Computed properties of TiSi3C4 (P-43m)

TiSi3C4 was built from SiC (F-43m) by replacing 25% of the Si by Ti in an ordered pattern.

Method
PBEsol: plane-wave DFT (VASP), gave the structure

Computing times, on virtual CPUs of a shared server
Method | k-points | One run
PBEsol (VASP) | 6×6×6 | 26 s on 1 CPU
One run is the wall time to compute the 8-atom cell from scratch, at fixed geometry with those k-points, plus any analysis of its bands, orbitals and charges, which differs between methods.

The formation energy's elemental references include diamond-cubic C. In PBEsol, the conduction edge lies off the points of symmetry and was only roughly located, which at times puts the electron mass 10% or more off.

Structure
The crystal is cubic (P-43m). Its primitive cell in JSON:
{"lattice_angstrom": [[0.0, 0.0, 4.4458], [0.0, -4.4458, 0.0], [4.4458, 0.0, 0.0]], "species": ["C", "C", "C", "C", "Ti", "Si", "Si", "Si"], "fractional": [[0.0099, 0.9901, 0.0099], [0.0099, 0.5099, 0.4901], [0.4901, 0.9901, 0.4901], [0.4901, 0.5099, 0.0099], [0.75, 0.25, 0.75], [0.75, 0.75, 0.25], [0.25, 0.25, 0.25], [0.25, 0.75, 0.75]]}

Ti has 4 C at 2.00 Å; Si has 4 C at 1.90 Å.

Properties
Property | PBEsol
Band gap (eV) | 1.82
Formation energy (eV/atom) | −0.118
Volume per atom (Å³) | 10.98
Mean static permittivity | 15.5
Bulk modulus (GPa) | 204
Harmonic-mean electron mass (m_e) | 0.449
Harmonic-mean hole mass (m_e) | 1.04
Long-wavelength refractive index | 3.26
Shear modulus (GPa) | 109
Debye temperature from elasticity (K) | 844

In PBEsol the gap is indirect; the valence edge is mainly C p.

Stability
At 0 K, PBEsol finds no imaginary vibration at the zone centre. Its PBEsol energy of mixing from SiC and TiC in the F-43m structure is +122 meV/atom.